Relaxed structures: Fe4CoAl5

One point defect at a time was put into Fe4CoAl5: Al vacancy (site 2 of 3); O interstitial. The perfect cell has 40 atoms. Its lattice was held, and the atoms relaxed.

Fe4CoAl5 (P4/mmm), spin-polarized, relaxed in r2SCAN (doubtful):
{"group": "P4/mmm", "cell": {"a": 2.856, "c": 14.234}, "sites": [["Al", "1d", 0.5, 0.5, 0.5], ["Al", "2h", 0.5, 0.5, 0.0979], ["Al", "2h", 0.5, 0.5, 0.2998], ["Co", "1a", 0, 0, 0], ["Fe", "2g", 0, 0, 0.1994], ["Fe", "2g", 0, 0, 0.3984]]}

A neutral Al vacancy (site 2 of 3) in Fe4CoAl5 (P4/mmm), 40-atom cell, spin-polarized, relaxed in r2SCAN:
{"group": "I4mm", "cell": {"a": 5.712, "c": 28.467}, "sites": [["Al", "2a", 0, 0, 0.0983], ["Al", "2a", 0, 0, 0.2048], ["Al", "2a", 0, 0, 0.4082], ["Al", "2a", 0, 0, 0.4987], ["Al", "2a", 0, 0, 0.5981], ["Al", "2a", 0, 0, 0.7042], ["Al", "2a", 0, 0, 0.8], ["Al", "2a", 0, 0, 0.8994], ["Al", "2a", 0, 0, 0.9981], ["Al", "4b", 0, 0.5, 0.0981], ["Al", "4b", 0, 0.5, 0.2031], ["Al", "4b", 0, 0.5, 0.2969], ["Al", "4b", 0, 0.5, 0.4024], ["Al", "4b", 0, 0.5, 0.4979], ["Co", "8c", 0.249, 0.249, 0.2517], ["Fe", "8c", 0.2187, 0.2187, 0.347], ["Fe", "8c", 0.247, 0.247, 0.9498], ["Fe", "8c", 0.2496, 0.2496, 0.0492], ["Fe", "8c", 0.25, 0.25, 0.6506]]}

A neutral Al vacancy (site 2 of 3) in Fe4CoAl5 (P4/mmm), 40-atom cell, spin-polarized, relaxed in PBEsol:
{"group": "I4mm", "cell": {"a": 5.678, "c": 28.441}, "sites": [["Al", "2a", 0, 0, 0.0008], ["Al", "2a", 0, 0, 0.101], ["Al", "2a", 0, 0, 0.2012], ["Al", "2a", 0, 0, 0.4062], ["Al", "2a", 0, 0, 0.4997], ["Al", "2a", 0, 0, 0.6007], ["Al", "2a", 0, 0, 0.7024], ["Al", "2a", 0, 0, 0.8001], ["Al", "2a", 0, 0, 0.8962], ["Al", "4b", 0, 0.5, 0.1007], ["Al", "4b", 0, 0.5, 0.2006], ["Al", "4b", 0, 0.5, 0.297], ["Al", "4b", 0, 0.5, 0.4004], ["Al", "4b", 0, 0.5, 0.4998], ["Co", "8c", 0.2465, 0.2465, 0.2511], ["Fe", "8c", 0.2211, 0.2211, 0.3468], ["Fe", "8c", 0.2443, 0.2443, 0.9495], ["Fe", "8c", 0.2488, 0.2488, 0.6506], ["Fe", "8c", 0.2495, 0.2495, 0.5506]]}

A neutral O interstitial in Fe4CoAl5 (P4/mmm), 40-atom cell, spin-polarized, relaxed in r2SCAN (doubtful):
41
Lattice="0 5.7125 0 -5.7125 0 0 2.8562 2.8562 14.2336" pbc="T T T"
Co -2.861 2.854 0.064
Al -4.319 1.395 1.356
Al -1.405 1.396 1.355
Al -4.32 4.311 1.354
Al -1.404 4.309 1.354
Fe -0.007 5.709 2.706
Fe -2.865 2.855 2.829
Fe -0.004 2.852 2.776
Fe -2.863 5.705 2.776
Al -4.395 1.32 4.16
Al -1.334 1.321 4.155
Al -4.397 4.384 4.16
Al -1.331 4.384 4.156
Fe -2.864 2.856 5.215
Fe -0.014 2.851 5.611
Fe -2.862 5.709 5.61
Fe -0.009 5.709 5.689
O -2.884 2.859 7.11
Al -1.418 4.299 7.11
Al 1.4 4.298 7.11
Al -1.418 7.119 7.11
Al 1.403 7.12 7.11
Fe -0.009 5.709 8.532
Fe -0.014 2.851 8.609
Fe -2.862 5.709 8.61
Fe -2.864 2.856 9.005
Al -1.331 4.384 10.064
Al 1.315 4.384 10.06
Al -1.334 7.033 10.065
Al 1.317 7.033 10.061
Fe -2.865 2.855 11.391
Fe -0.004 2.852 11.444
Fe -2.863 5.705 11.444
Fe -0.007 5.709 11.514
Al -1.404 4.309 12.866
Al 1.393 4.311 12.866
Al -1.405 7.108 12.865
Al 1.394 7.108 12.865
Co -2.861 2.854 14.156
Co 2.851 5.709 14.227
Co -0.005 8.565 14.227

A neutral O interstitial in Fe4CoAl5 (P4/mmm), 40-atom cell, spin-polarized, relaxed in PBEsol:
41
Lattice="0 5.6776 0 -5.6776 0 0 2.8388 2.8388 14.2205" pbc="T T T"
Co -2.847 2.835 0.005
Al -4.262 1.42 1.398
Al -1.432 1.42 1.398
Al -4.262 4.251 1.398
Al -1.432 4.251 1.398
Fe -0.008 5.674 2.733
Fe -0.008 2.835 2.802
Fe -2.847 5.674 2.802
Fe -2.847 2.835 2.888
Al -4.339 1.342 4.183
Al -1.354 1.343 4.184
Al -4.339 4.329 4.183
Al -1.353 4.329 4.183
Fe -2.846 2.836 5.266
Fe -0.007 2.836 5.627
Fe -2.846 5.673 5.627
Fe -0.007 5.674 5.701
O -2.847 2.832 7.104
Al -1.418 4.263 7.104
Al 1.404 4.264 7.104
Al -1.418 7.085 7.104
Al 1.404 7.085 7.104
Fe -0.007 5.674 8.507
Fe -0.007 2.836 8.58
Fe -2.846 5.673 8.58
Fe -2.846 2.836 8.941
Al -1.353 4.329 10.024
Al 1.338 4.329 10.025
Al -1.354 7.02 10.024
Al 1.339 7.02 10.024
Fe -2.847 2.835 11.319
Fe -0.008 2.835 11.405
Fe -2.847 5.674 11.405
Fe -0.008 5.674 11.474
Al -1.432 4.251 12.809
Al 1.415 4.251 12.809
Al -1.432 7.098 12.809
Al 1.415 7.097 12.81
Co 2.83 2.835 14.203
Co 2.83 5.674 14.214
Co -0.008 8.513 14.214
